Relaxed structures: TiNbRu2

In TiNbRu2, one Ru atom in 16 was replaced by Mn, Co or Au. All runs used one cell of 32 atoms, in which the atoms and the lattice relaxed.

TiNbRu2 (P4/mmm), relaxed in PBEsol:
{"group": "P4/mmm", "cell": {"a": 4.375, "c": 3.098}, "sites": [["Nb", "1b", 0, 0, 0.5], ["Ru", "2f", 0, 0.5, 0], ["Ti", "1d", 0.5, 0.5, 0.5]]}

Mn substituting for Ru in TiNbRu2 (P4/mmm), 1 in 16, relaxed in PBEsol:
{"group": "Immm", "cell": {"a": 8.712, "b": 8.751, "c": 12.368}, "sites": [["Mn", "2a", 0, 0, 0], ["Nb", "8m", 0.2433, 0, 0.1216], ["Nb", "8m", 0.2483, 0.5, 0.1262], ["Ru", "2b", 0, 0.5, 0.5], ["Ru", "2c", 0, 0, 0.5], ["Ru", "2d", 0, 0.5, 0], ["Ru", "4i", 0, 0, 0.2518], ["Ru", "4j", 0, 0.5, 0.2509], ["Ru", "8k", 0.25, 0.25, 0.25], ["Ru", "8n", 0.2485, 0.2477, 0.5], ["Ti", "8l", 0, 0.2458, 0.1228], ["Ti", "8l", 0, 0.2523, 0.3743]]}

Co substituting for Ru in TiNbRu2 (P4/mmm), 1 in 16, spin-polarized, relaxed in PBEsol:
{"group": "Immm", "cell": {"a": 8.731, "b": 8.746, "c": 12.37}, "sites": [["Co", "2a", 0, 0, 0], ["Nb", "8m", 0.246, 0, 0.1229], ["Nb", "8m", 0.2492, 0.5, 0.1257], ["Ru", "2b", 0, 0.5, 0.5], ["Ru", "2c", 0, 0, 0.5], ["Ru", "2d", 0, 0.5, 0], ["Ru", "4i", 0, 0, 0.251], ["Ru", "4j", 0, 0.5, 0.2505], ["Ru", "8k", 0.25, 0.25, 0.25], ["Ru", "8n", 0.2487, 0.2487, 0.5], ["Ti", "8l", 0, 0.2472, 0.1236], ["Ti", "8l", 0, 0.2512, 0.3746]]}

Au substituting for Ru in TiNbRu2 (P4/mmm), 1 in 16, relaxed in PBEsol (doubtful: the result may have an error that comes from the set-up or the analysis):
32
Lattice="0.0088 6.2043 -6.1989 -0.011 6.2241 6.2187 6.2043 0.0088 6.1989" pbc="T T T"
Ru 1.553 7.759 -3.085
Nb 0.003 6.197 -1.558
Ti 3.125 6.187 -1.569
Ti 0.007 9.305 -1.516
Ru 1.555 4.682 0.002
Ru 1.594 7.718 -0.03
Ru 4.63 7.757 0.002
Ru 1.556 10.792 -0.011
Au 1.302 1.797 0.181
Nb 3.192 3.11 1.548
Nb 6.202 6.12 1.548
Ti 3.115 6.196 1.55
Ti 0.022 9.29 1.537
Nb 3.078 9.316 1.559
Ru 1.569 7.743 3.045
Ru 1.566 4.656 3.101
Ru 4.645 4.667 3.113
Ru 4.656 7.746 3.1
Ru 1.569 10.875 3.118
Ru 4.627 10.898 3.133
Ti 6.182 3.129 4.546
Nb 3.106 3.105 4.641
Nb 0.045 6.215 4.673
Ti 3.054 6.258 4.703
Nb 3.097 9.267 4.673
Ru 4.647 4.665 6.191
Ru 4.725 7.764 6.188
Ru 4.646 10.879 6.179
Ti 3.071 6.24 7.706
Nb 6.2 6.243 7.758
Ti 6.075 3.237 7.899
Ru 4.641 7.752 9.317

Au substituting for Ru in TiNbRu2 (P4/mmm), 1 in 16, relaxed in r2SCAN (doubtful: the result may have an error that comes from the set-up or the analysis):
32
Lattice="0.0093 6.2441 -6.2381 -0.0107 6.2642 6.2581 6.2441 0.0093 6.2381" pbc="T T T"
Ru 1.567 7.805 -3.103
Nb 0.003 6.238 -1.566
Ti 3.145 6.227 -1.578
Ti 0.009 9.364 -1.528
Ru 1.568 4.713 -0.002
Ru 1.601 7.771 -0.029
Ru 4.659 7.805 -0.002
Ru 1.567 10.869 -0.011
Au 1.309 1.81 0.189
Ti 0.025 9.347 1.546
Nb 3.21 3.132 1.558
Ti 3.134 6.238 1.559
Nb 6.24 6.162 1.558
Nb -0.002 6.275 1.567
Nb 3.097 9.374 1.567
Ru 1.574 4.685 3.12
Ru 4.68 4.693 3.128
Ru 1.578 7.794 3.072
Ru 4.687 7.798 3.12
Ru 1.577 10.944 3.136
Ru 4.66 10.965 3.15
Ti 6.223 3.149 4.581
Nb 3.125 3.125 4.672
Nb 0.043 6.254 4.702
Ti 3.076 6.296 4.728
Nb 3.118 9.329 4.702
Ru 4.676 4.696 6.231
Ru 4.748 7.815 6.228
Ru 4.679 10.947 6.222
Ti 3.093 6.279 7.758
Ti 6.116 3.257 7.944
Ru 4.672 7.804 9.374
